Relaxed structures: UAu2Si2

In UAu2Si2, every Au atom was replaced by Cu or Ag. Each began in the structure of UAu2Si2, and the atoms and the lattice relaxed within its symmetry.

UAu2Si2 (P4/nmm), spin-polarized, not the ground state, unstable to distortion according to a learned potential, relaxed in PBEsol (VASP):
{"group": "P4/nmm", "origin": 2, "cell": {"a": 4.315, "c": 9.761}, "sites": [["Au", "2a", 0.25, 0.75, 0], ["Au", "2c", 0.25, 0.25, 0.3776], ["Si", "2b", 0.25, 0.75, 0.5], ["Si", "2c", 0.25, 0.25, 0.1344], ["U", "2c", 0.25, 0.25, 0.7434]]}

UAg2Si2 (P4/nmm), spin-polarized, unstable to distortion according to a learned potential, relaxed in r2SCAN (our DFT code):
{"group": "P4/nmm", "origin": 2, "cell": {"a": 4.199, "c": 10.855}, "sites": [["Ag", "2a", 0.25, 0.75, 0], ["Ag", "2c", 0.25, 0.25, 0.3672], ["Si", "2b", 0.25, 0.75, 0.5], ["Si", "2c", 0.25, 0.25, 0.1409], ["U", "2c", 0.25, 0.25, 0.7495]]}
